NbMoC2 (P-6m2)

This crystal was built from MoC (P-6m2) by replacing 50% of the Mo by Nb in an ordered pattern, then rearranging the Nb and Mo atoms into a pattern of space group P-6m2.

Method
The geometry is from r2SCAN (our DFT code, 500 eV cutoff) under symmetry constraints. Values from the hybrid HSE06 (our DFT code) and PBEsol (our DFT code) follow a separate relaxation.

Computing times, on virtual CPUs of a shared AMD EPYC server
Method | k-points | One run
r2SCAN (our DFT code) | 16×16×7 | 27 s on 1 CPU
r2SCAN (GPAW) | 16×16×7 | not given
PBEsol (our DFT code) | 16×16×7 | 22 s on 1 CPU
v2-sregTM (VASP) | 16×16×7 | not given
r2SCAN (our DFT code, second run) | 16×16×7 | 13 s on 1 CPU
HSE06 (our DFT code) | 13×13×6 | 30 s on 4 CPUs
HSEsol (our DFT code) | 13×13×6 | 36 s on 4 CPUs
RPA@r2SCAN (VASP) | n/a | not given
One run is the wall time to compute the 4-atom cell from scratch, at fixed geometry with those k-points, plus any analysis of its bands, orbitals and charges, which differs between methods. The RPA's time for a cell covers about twenty starts of its program, on the primitive cell and several k-meshes, which count as one run.

The formation energy's elemental references include diamond-cubic C. HSE06 tends to make a metal's bands too wide and its moments too large, so a GGA is often nearer to measurement. The density of states is a broadened average over interpolated bands, and can be 20% or more from the value at the Fermi level itself.

Structure
The crystal is hexagonal (P-6m2). Its primitive cell in extended XYZ format, in Å:
4
Lattice="1.4889 2.5789 0 -2.9779 0 0 0 0 5.6936" pbc="T T T"
C 0 1.723 1.467
C 0 1.723 4.184
Nb 0 0.004 5.672
Mo 0 0.004 2.826

Properties
Formation energy (eV/atom): r2SCAN gives −0.236, HSE06 gives −0.198, PBEsol gives −0.221
Volume per atom (Å³): r2SCAN gives 10.93, HSE06 gives 10.71, PBEsol gives 10.71
Bulk modulus (GPa): r2SCAN gives 317, HSE06 gives 338, PBEsol gives 326
Density of states at E_F (states/eV per atom): r2SCAN gives 0.50, HSE06 gives 0.38, PBEsol gives 0.51
Shear modulus (GPa): r2SCAN gives 164, HSE06 gives 179, PBEsol gives 170
Debye temperature from elasticity (K): r2SCAN gives 674, HSE06 gives 700, PBEsol gives 683

It has no band gap in r2SCAN, and the states at the Fermi level are mainly Nb d and Mo d. It has none in HSE06 or HSEsol either. The machine-learned potential MACE-MPA-0 disagrees on the shear modulus, giving 113 GPa.

Stability
At 0 K, PBEsol finds no imaginary vibration at the zone centre. The RPA's numerical error is about 5 meV per atom in a crystal with a clear gap and 15 in one without, or at times three times that, so it doesn't resolve smaller differences. In RPA@r2SCAN (VASP), at the r2SCAN geometry, this crystal's formation energy from the elements is −0.187 eV/atom.